Relaxed structures: ZrRu2Sn

One point defect at a time was put into ZrRu2Sn: Ru vacancy; Sn vacancy; Ru-on-Sn antisite. The perfect cell has 32 atoms. Its lattice was held, and the atoms relaxed.

ZrRu2Sn (P4/mmm), relaxed in r2SCAN (our DFT code):
{"group": "P4/mmm", "cell": {"a": 4.479, "c": 3.319}, "sites": [["Ru", "2e", 0, 0.5, 0.5], ["Sn", "1c", 0.5, 0.5, 0], ["Zr", "1a", 0, 0, 0]]}

ZrRu2Sn (P4/mmm), relaxed in PBEsol (our DFT code):
{"group": "P4/mmm", "cell": {"a": 4.443, "c": 3.314}, "sites": [["Ru", "2e", 0, 0.5, 0.5], ["Sn", "1c", 0.5, 0.5, 0], ["Zr", "1a", 0, 0, 0]]}

ZrRu2Sn (P4/mmm), relaxed in vdW-DF3-opt1 (Quantum ESPRESSO):
{"group": "P4/mmm", "cell": {"a": 4.45, "c": 3.329}, "sites": [["Ru", "2e", 0, 0.5, 0.5], ["Sn", "1c", 0.5, 0.5, 0], ["Zr", "1a", 0, 0, 0]]}

ZrRu2Sn (P4/mmm), relaxed in r2SCAN+SOC (our DFT code):
{"group": "P4/mmm", "cell": {"a": 4.478, "c": 3.32}, "sites": [["Ru", "2e", 0, 0.5, 0.5], ["Sn", "1c", 0.5, 0.5, 0], ["Zr", "1a", 0, 0, 0]]}

A neutral Ru vacancy in ZrRu2Sn (P4/mmm), 32-atom cell, relaxed in r2SCAN (our DFT code):
{"group": "Immm", "cell": {"a": 8.959, "b": 8.959, "c": 13.276}, "sites": [["Ru", "2b", 0, 0.5, 0.5], ["Ru", "2c", 0, 0, 0.5], ["Ru", "2d", 0, 0.5, 0], ["Ru", "4i", 0, 0, 0.2511], ["Ru", "4j", 0, 0.5, 0.2506], ["Ru", "8k", 0.25, 0.25, 0.25], ["Ru", "8n", 0.2494, 0.2505, 0.5], ["Sn", "8l", 0, 0.2452, 0.1221], ["Sn", "8l", 0, 0.2504, 0.3747], ["Zr", "8m", 0.2462, 0, 0.123], ["Zr", "8m", 0.2498, 0.5, 0.1254]]}

A neutral Ru vacancy in ZrRu2Sn (P4/mmm), 32-atom cell, relaxed in PBEsol (our DFT code):
{"group": "Immm", "cell": {"a": 8.885, "b": 8.885, "c": 13.255}, "sites": [["Ru", "2a", 0, 0, 0], ["Ru", "2c", 0, 0, 0.5], ["Ru", "2d", 0, 0.5, 0], ["Ru", "4i", 0, 0, 0.2495], ["Ru", "4j", 0, 0.5, 0.2488], ["Ru", "8k", 0.25, 0.25, 0.25], ["Ru", "8n", 0.2492, 0.2497, 0], ["Sn", "8l", 0, 0.2497, 0.1255], ["Sn", "8l", 0, 0.2553, 0.378], ["Zr", "8m", 0.2464, 0.5, 0.377], ["Zr", "8m", 0.2496, 0, 0.3746]]}

A neutral Ru vacancy in ZrRu2Sn (P4/mmm), 32-atom cell, relaxed in vdW-DF3-opt1 (Quantum ESPRESSO):
{"group": "Immm", "cell": {"a": 8.9, "b": 8.9, "c": 13.315}, "sites": [["Ru", "2b", 0, 0.5, 0.5], ["Ru", "2c", 0, 0, 0.5], ["Ru", "2d", 0, 0.5, 0], ["Ru", "4i", 0, 0, 0.2511], ["Ru", "4j", 0, 0.5, 0.2507], ["Ru", "8k", 0.25, 0.25, 0.25], ["Ru", "8n", 0.2494, 0.2505, 0.5], ["Sn", "8l", 0, 0.2448, 0.1221], ["Sn", "8l", 0, 0.2503, 0.3745], ["Zr", "8m", 0.2463, 0, 0.123], ["Zr", "8m", 0.2495, 0.5, 0.1254]]}

A neutral Ru vacancy in ZrRu2Sn (P4/mmm), 32-atom cell, relaxed in r2SCAN+SOC (our DFT code):
{"group": "Immm", "cell": {"a": 8.957, "b": 8.957, "c": 13.281}, "sites": [["Ru", "2b", 0, 0.5, 0.5], ["Ru", "2c", 0, 0, 0.5], ["Ru", "2d", 0, 0.5, 0], ["Ru", "4i", 0, 0, 0.2511], ["Ru", "4j", 0, 0.5, 0.2506], ["Ru", "8k", 0.25, 0.25, 0.25], ["Ru", "8n", 0.2494, 0.2505, 0.5], ["Sn", "8l", 0, 0.2452, 0.122], ["Sn", "8l", 0, 0.2504, 0.3747], ["Zr", "8m", 0.2461, 0, 0.123], ["Zr", "8m", 0.2498, 0.5, 0.1254]]}

A neutral Sn vacancy in ZrRu2Sn (P4/mmm), 32-atom cell, relaxed in r2SCAN (our DFT code):
{"group": "I4/mmm", "cell": {"a": 8.959, "c": 13.276}, "sites": [["Ru", "16n", 0, 0.2486, 0.1237], ["Ru", "16n", 0, 0.2522, 0.3731], ["Sn", "2a", 0, 0, 0], ["Sn", "4c", 0, 0.5, 0], ["Sn", "4d", 0, 0.5, 0.25], ["Sn", "4e", 0, 0, 0.2563], ["Zr", "8f", 0.25, 0.25, 0.25], ["Zr", "8h", 0.2416, 0.2416, 0.5]]}

A neutral Sn vacancy in ZrRu2Sn (P4/mmm), 32-atom cell, relaxed in PBEsol (our DFT code):
{"group": "I4/mmm", "cell": {"a": 8.885, "c": 13.255}, "sites": [["Ru", "16n", 0, 0.2486, 0.1236], ["Ru", "16n", 0, 0.2515, 0.3733], ["Sn", "2a", 0, 0, 0], ["Sn", "4c", 0, 0.5, 0], ["Sn", "4d", 0, 0.5, 0.25], ["Sn", "4e", 0, 0, 0.2554], ["Zr", "8f", 0.25, 0.25, 0.25], ["Zr", "8h", 0.2414, 0.2414, 0.5]]}

A neutral Sn vacancy in ZrRu2Sn (P4/mmm), 32-atom cell, relaxed in vdW-DF3-opt1 (Quantum ESPRESSO):
{"group": "I4/mmm", "cell": {"a": 8.9, "c": 13.315}, "sites": [["Ru", "16n", 0, 0.2486, 0.1235], ["Ru", "16n", 0, 0.2515, 0.3733], ["Sn", "2a", 0, 0, 0], ["Sn", "4c", 0, 0.5, 0], ["Sn", "4d", 0, 0.5, 0.25], ["Sn", "4e", 0, 0, 0.2554], ["Zr", "8f", 0.25, 0.25, 0.25], ["Zr", "8h", 0.2412, 0.2412, 0.5]]}

A neutral Sn vacancy in ZrRu2Sn (P4/mmm), 32-atom cell, relaxed in r2SCAN+SOC (our DFT code):
{"group": "I4/mmm", "cell": {"a": 8.957, "c": 13.281}, "sites": [["Ru", "16n", 0, 0.2486, 0.1237], ["Ru", "16n", 0, 0.2522, 0.3731], ["Sn", "2a", 0, 0, 0], ["Sn", "4c", 0, 0.5, 0], ["Sn", "4d", 0, 0.5, 0.25], ["Sn", "4e", 0, 0, 0.2563], ["Zr", "8f", 0.25, 0.25, 0.25], ["Zr", "8h", 0.2416, 0.2416, 0.5]]}

A neutral Ru-on-Sn antisite in ZrRu2Sn (P4/mmm), 32-atom cell, relaxed in r2SCAN (our DFT code):
{"group": "I4/mmm", "cell": {"a": 8.959, "c": 13.276}, "sites": [["Ru", "2b", 0, 0, 0.5], ["Ru", "16n", 0, 0.2464, 0.3739], ["Ru", "16n", 0, 0.2519, 0.1232], ["Sn", "2a", 0, 0, 0], ["Sn", "4c", 0, 0.5, 0], ["Sn", "4d", 0, 0.5, 0.25], ["Sn", "4e", 0, 0, 0.2503], ["Zr", "8f", 0.25, 0.25, 0.25], ["Zr", "8h", 0.2425, 0.2425, 0.5]]}

A neutral Ru-on-Sn antisite in ZrRu2Sn (P4/mmm), 32-atom cell, relaxed in PBEsol (our DFT code):
{"group": "I4/mmm", "cell": {"a": 8.885, "c": 13.255}, "sites": [["Ru", "2b", 0, 0, 0.5], ["Ru", "16n", 0, 0.2455, 0.3721], ["Ru", "16n", 0, 0.2523, 0.1223], ["Sn", "2a", 0, 0, 0], ["Sn", "4c", 0, 0.5, 0], ["Sn", "4d", 0, 0.5, 0.25], ["Sn", "4e", 0, 0, 0.2481], ["Zr", "8f", 0.25, 0.25, 0.25], ["Zr", "8h", 0.2402, 0.2402, 0.5]]}

A neutral Ru-on-Sn antisite in ZrRu2Sn (P4/mmm), 32-atom cell, relaxed in vdW-DF3-opt1 (Quantum ESPRESSO):
{"group": "I4/mmm", "cell": {"a": 8.9, "c": 13.315}, "sites": [["Ru", "2b", 0, 0, 0.5], ["Ru", "16n", 0, 0.2455, 0.3715], ["Ru", "16n", 0, 0.2524, 0.1221], ["Sn", "2a", 0, 0, 0], ["Sn", "4c", 0, 0.5, 0], ["Sn", "4d", 0, 0.5, 0.25], ["Sn", "4e", 0, 0, 0.2477], ["Zr", "8f", 0.25, 0.25, 0.25], ["Zr", "8h", 0.2397, 0.2397, 0.5]]}

A neutral Ru-on-Sn antisite in ZrRu2Sn (P4/mmm), 32-atom cell, relaxed in r2SCAN+SOC (our DFT code):
{"group": "I4/mmm", "cell": {"a": 8.957, "c": 13.281}, "sites": [["Ru", "2b", 0, 0, 0.5], ["Ru", "16n", 0, 0.2464, 0.3738], ["Ru", "16n", 0, 0.2519, 0.1232], ["Sn", "2a", 0, 0, 0], ["Sn", "4c", 0, 0.5, 0], ["Sn", "4d", 0, 0.5, 0.25], ["Sn", "4e", 0, 0, 0.2503], ["Zr", "8f", 0.25, 0.25, 0.25], ["Zr", "8h", 0.2425, 0.2425, 0.5]]}
